Computed properties of CuAgAl2STe3 (P1)

CuAgAl2STe3 was built from Cu2Al2STe3 (C2) by replacing 50% of the Cu by Ag in an ordered pattern.

The geometry is from r2SCAN (VASP, 500 eV cutoff). Values from the hybrid HSE06 (VASP) and PBEsol (GPAW) follow a separate relaxation.

Computing times, on virtual CPUs of a shared Intel Xeon server
Method | k-points | One run
r2SCAN (VASP) | 5×5×5 | not given
PBEsol (GPAW) | 5×5×5 | 5.9 min on 2 CPUs
rSCAN (GPAW) | 5×5×5 | 5.9 min on 8 CPUs
rMS-RPBEl (VASP) | 5×5×5 | not given
HSE06 (VASP) | 3×3×3 | not given
One run is the wall time to compute the 8-atom cell from scratch, at fixed geometry with those k-points, plus any analysis of its bands, orbitals and charges, which differs between methods. Semilocal runs correct the energies, forces and stresses of HSE06 (VASP) for a coarse k-mesh, and a single run's time leaves them out.

Spin-orbit coupling is left out of the properties listed below, though the crystal holds Te. The formation energy's elemental references include the S8 molecule. The HSE06 k-mesh is coarse, which can put its gap about 0.05 eV off.

Property | r2SCAN | HSE06 | PBEsol
Band gap (eV) | 1.51 | 2.10 | 1.01
Formation energy (eV/atom) | −0.527 | −0.578 | −0.392
Volume per atom (Å³) | 26.38 | 26.59 | 25.79
Bulk modulus (GPa) | 57 | n/a | 59
Harmonic-mean electron mass (m_e) | 0.184 | 0.183 | 0.137
Harmonic-mean hole mass (m_e) | 0.37 | 0.35 | 0.28

In r2SCAN the gap is direct; the valence edge is mainly Cu d and Te p. The hybrid DSH in the program VASP has no result, as it needs a permittivity, and no sound one was reached.

At 0 K, PBEsol finds no imaginary vibration at the zone centre. Its r2SCAN energy of mixing from Cu2Al2STe3 and Ag2Al2STe3 in the C2 structure is +8 meV/atom.

Triclinic, P1 (No. 1), with a = 5.991 Å, b = 6.032 Å, c = 7.156 Å, α = 65.4°, β = 66.1°, γ = 89.5°
Al (0.614, 0.338, 0.235), (0.386, 0.575, 0.764)
S (0.522, 0.257, 0.985)
Ag (0.165, 0.885, 0.227)
Cu (0.839, 0.113, 0.772)
Te (0.990, 0.716, 0.993), (0.244, 0.450, 0.514), (0.739, 0.975, 0.512)

Al has 1 S at 2.29 to 2.31 and 3 Te at 2.61 to 2.65 Å; Cu has 1 S at 2.33 and 3 Te at 2.59 to 2.65 Å; Ag has 1 S at 2.54 and 3 Te at 2.76 to 2.80 Å.